Crystal record: RbLi2ScSb2 (P-3m1)

The starting structure is a calculated one, made by putting other elements into a structure from the Materials Project or the Crystallography Open Database and relaxing it with the learned potential PET-OMat.

VASP relaxed the cell in HSE06, with PBE PAW potentials (Li_sv, Sc_sv, Rb_sv, Sb_GW), a 520 eV cutoff, Gaussian smearing of 0.02 eV, 25% exact exchange screened at 0.2 1/Å, and energies, forces and stresses corrected to twice the k-points along each axis by r2SCAN's change. A copy was also relaxed with r2SCAN (VASP).

Computing times, on virtual CPUs of a shared Intel Xeon server
Method | k-points | One run
HSE06 (VASP) | 5×5×3 | not given
r2SCAN (VASP) | 6×6×3 | not given
rSCAN (GPAW) | 6×6×3 | 2.2 min on 4 CPUs
HSE03 (VASP) | 4×4×2 | not given
One run is the wall time to compute the 6-atom cell from scratch, at fixed geometry with those k-points, plus any analysis of its bands, orbitals and charges, which differs between methods. Semilocal runs correct the energies, forces and stresses of HSE06 (VASP) for a coarse k-mesh, and a single run's time leaves them out.

Spin-orbit coupling is left out of the properties listed below, though the crystal holds Sb. For the thermal conductivity, force constants were fitted to randomly displaced supercells, with k-meshes of their own, for the phonons' Boltzmann equation with three-phonon, four-phonon and isotope scattering. The crystal is perfect, ordered and at its 0 K volume, and conduction and scattering by electrons are left out. With r2SCAN or PBEsol, half of about 90 measured crystals came within a fifth and nine in ten within a factor of 2, not counting the softest and most anharmonic, for which no value is given. Heat that tunnels between modes is added, by Wigner's formula. Where no program gave Born charges under r2SCAN, PBEsol's were used, which in eleven tests changed a value by up to 4%. Where vibrations are sensitive to thermal motion, as here, PBEsol has typically come out a sixth too low. A random alloy can conduct several times less than an ordered one, and tens of times less if its masses differ widely.

The crystal is trigonal (P-3m1). Its primitive cell in extended XYZ format, in Å:
6
Lattice="4.617 0 0 -2.3085 3.9984 0 0 0 8.785" pbc="T T T"
Li 0 2.666 2.925
Li 2.308 1.333 5.86
Sc 0 0 4.393
Rb 0 0 0
Sb 0 2.666 6.007
Sb 2.308 1.333 2.778

Property | HSE06 | r2SCAN
Band gap (eV) | 1.00 | 0.65
Formation energy (eV/atom) | −0.801 | −0.836
Volume per atom (Å³) | 27.03 | 27.18
Mean lattice thermal conductivity at 300 K (W/(m K)) | n/a | 0.952

In HSE06 the gap is indirect. Local-orbital LDA in the program SIESTA disagrees on the band gap, giving 0.27 eV. SG4 typically makes a semiconductor's gap 1.2 eV too narrow. SG4 in the program VASP disagrees on the band gap, giving 0.33 eV.

At 0 K, PBEsol in the program VASP finds no imaginary vibration at the zone centre.